Relaxed structures: HfVS4

In HfVS4, one V atom in 6 was replaced by Ti, Ga or In. All runs used one cell of 36 atoms, in which the atoms and the lattice relaxed.

HfVS4 (P-3m1), spin-polarized, relaxed in HSE06+D3(BJ):
{"group": "P-3m1", "cell": {"a": 3.451, "c": 22.107}, "sites": [["Hf", "2c", 0, 0, 0.1303], ["S", "2d", "1/3", "2/3", 0.0621], ["S", "2d", "1/3", "2/3", 0.3216], ["S", "2d", "1/3", "2/3", 0.5594], ["S", "2d", "1/3", "2/3", 0.8016], ["V", "2c", 0, 0, 0.3811]]}

Ti substituting for V in HfVS4 (P-3m1), 1 in 6, spin-polarized, relaxed in r2SCAN+D3(BJ):
{"group": "P31m", "cell": {"a": 6.039, "c": 22.867}, "sites": [["Hf", "1a", 0, 0, 0.1308], ["Hf", "1a", 0, 0, 0.87], ["Hf", "2b", "1/3", "2/3", 0.1308], ["Hf", "2b", "1/3", "2/3", 0.87], ["S", "3c", 0, 0.3326, 0.4384], ["S", "3c", 0, 0.3333, 0.9355], ["S", "3c", 0, 0.3334, 0.1963], ["S", "3c", 0, 0.338, 0.6773], ["S", "3c", 0, 0.6615, 0.56], ["S", "3c", 0, 0.6667, 0.0653], ["S", "3c", 0, 0.6667, 0.8045], ["S", "3c", 0, 0.6673, 0.3228], ["Ti", "1a", 0, 0, 0.6189], ["V", "1a", 0, 0, 0.3877], ["V", "2b", "1/3", "2/3", 0.3766], ["V", "2b", "1/3", "2/3", 0.6186]]}

Ti substituting for V in HfVS4 (P-3m1), 1 in 6, spin-polarized, relaxed in HSE06+D3(BJ):
{"group": "P31m", "cell": {"a": 5.99, "c": 22.188}, "sites": [["Hf", "1a", 0, 0, 0.1301], ["Hf", "1a", 0, 0, 0.8705], ["Hf", "2b", "1/3", "2/3", 0.1301], ["Hf", "2b", "1/3", "2/3", 0.8705], ["S", "3c", 0, 0.3331, 0.4391], ["S", "3c", 0, 0.3333, 0.1978], ["S", "3c", 0, 0.3334, 0.9382], ["S", "3c", 0, 0.3378, 0.6795], ["S", "3c", 0, 0.6625, 0.5597], ["S", "3c", 0, 0.6664, 0.3207], ["S", "3c", 0, 0.6667, 0.0623], ["S", "3c", 0, 0.6668, 0.8027], ["Ti", "1a", 0, 0, 0.62], ["V", "1a", 0, 0, 0.3799], ["V", "2b", "1/3", "2/3", 0.3799], ["V", "2b", "1/3", "2/3", 0.6194]]}

Ga substituting for V in HfVS4 (P-3m1), 1 in 6, spin-polarized, relaxed in r2SCAN+D3(BJ):
{"group": "P31m", "cell": {"a": 6.095, "c": 22.925}, "sites": [["Ga", "1a", 0, 0, 0.5734], ["Hf", "1a", 0, 0, 0.1308], ["Hf", "1a", 0, 0, 0.8715], ["Hf", "2b", "1/3", "2/3", 0.1308], ["Hf", "2b", "1/3", "2/3", 0.8714], ["S", "3c", 0, 0.3309, 0.4363], ["S", "3c", 0, 0.3333, 0.1955], ["S", "3c", 0, 0.3335, 0.9361], ["S", "3c", 0, 0.3486, 0.6795], ["S", "3c", 0, 0.6364, 0.5635], ["S", "3c", 0, 0.6667, 0.066], ["S", "3c", 0, 0.6668, 0.3222], ["S", "3c", 0, 0.6669, 0.8066], ["V", "1a", 0, 0, 0.3882], ["V", "2b", "1/3", "2/3", 0.3742], ["V", "2b", "1/3", "2/3", 0.6332]]}

Ga substituting for V in HfVS4 (P-3m1), 1 in 6, spin-polarized, relaxed in rVV10:
{"group": "P31m", "cell": {"a": 6.168, "c": 22.964}, "sites": [["Ga", "1a", 0, 0, 0.5712], ["Hf", "1a", 0, 0, 0.1302], ["Hf", "1a", 0, 0, 0.8724], ["Hf", "2b", "1/3", "2/3", 0.1304], ["Hf", "2b", "1/3", "2/3", 0.8721], ["S", "3c", 0, 0.3302, 0.4363], ["S", "3c", 0, 0.3332, 0.1957], ["S", "3c", 0, 0.3336, 0.9375], ["S", "3c", 0, 0.3498, 0.6809], ["S", "3c", 0, 0.6328, 0.5629], ["S", "3c", 0, 0.6654, 0.3209], ["S", "3c", 0, 0.6666, 0.0649], ["S", "3c", 0, 0.6671, 0.8067], ["V", "1a", 0, 0, 0.3887], ["V", "2b", "1/3", "2/3", 0.3731], ["V", "2b", "1/3", "2/3", 0.6344]]}

Ga substituting for V in HfVS4 (P-3m1), 1 in 6, spin-polarized, relaxed in HSE06+D3(BJ):
{"group": "P31m", "cell": {"a": 6.034, "c": 22.231}, "sites": [["Ga", "1a", 0, 0, 0.5788], ["Hf", "1a", 0, 0, 0.1297], ["Hf", "1a", 0, 0, 0.8714], ["Hf", "2b", "1/3", "2/3", 0.1297], ["Hf", "2b", "1/3", "2/3", 0.8713], ["S", "3c", 0, 0.3323, 0.4371], ["S", "3c", 0, 0.3333, 0.1969], ["S", "3c", 0, 0.3335, 0.9384], ["S", "3c", 0, 0.343, 0.682], ["S", "3c", 0, 0.6354, 0.5637], ["S", "3c", 0, 0.6656, 0.32], ["S", "3c", 0, 0.6667, 0.0625], ["S", "3c", 0, 0.6669, 0.804], ["V", "1a", 0, 0, 0.378], ["V", "2b", "1/3", "2/3", 0.3788], ["V", "2b", "1/3", "2/3", 0.6342]]}

In substituting for V in HfVS4 (P-3m1), 1 in 6, spin-polarized, relaxed in r2SCAN+D3(BJ) (doubtful):
{"group": "P31m", "cell": {"a": 6.109, "c": 22.737}, "sites": [["Hf", "1a", 0, 0, 0.1311], ["Hf", "1a", 0, 0, 0.8704], ["Hf", "2b", "1/3", "2/3", 0.1312], ["Hf", "2b", "1/3", "2/3", 0.8701], ["In", "1a", 0, 0, 0.6147], ["S", "3c", 0, 0.3311, 0.438], ["S", "3c", 0, 0.3333, 0.1963], ["S", "3c", 0, 0.3336, 0.9353], ["S", "3c", 0, 0.3602, 0.6779], ["S", "3c", 0, 0.6308, 0.5581], ["S", "3c", 0, 0.6662, 0.3234], ["S", "3c", 0, 0.6667, 0.0661], ["S", "3c", 0, 0.667, 0.8051], ["V", "1a", 0, 0, 0.389], ["V", "2b", "1/3", "2/3", 0.3759], ["V", "2b", "1/3", "2/3", 0.6197]]}

In substituting for V in HfVS4 (P-3m1), 1 in 6, spin-polarized, relaxed in rVV10:
{"group": "P31m", "cell": {"a": 6.187, "c": 22.76}, "sites": [["Hf", "1a", 0, 0, 0.1304], ["Hf", "1a", 0, 0, 0.8708], ["Hf", "2b", "1/3", "2/3", 0.1306], ["Hf", "2b", "1/3", "2/3", 0.8704], ["In", "1a", 0, 0, 0.6131], ["S", "3c", 0, 0.33, 0.4382], ["S", "3c", 0, 0.3332, 0.1963], ["S", "3c", 0, 0.3336, 0.9363], ["S", "3c", 0, 0.3609, 0.6796], ["S", "3c", 0, 0.6255, 0.5581], ["S", "3c", 0, 0.6652, 0.3223], ["S", "3c", 0, 0.6666, 0.0647], ["S", "3c", 0, 0.6671, 0.8047], ["V", "1a", 0, 0, 0.3903], ["V", "2b", "1/3", "2/3", 0.3746], ["V", "2b", "1/3", "2/3", 0.6217]]}
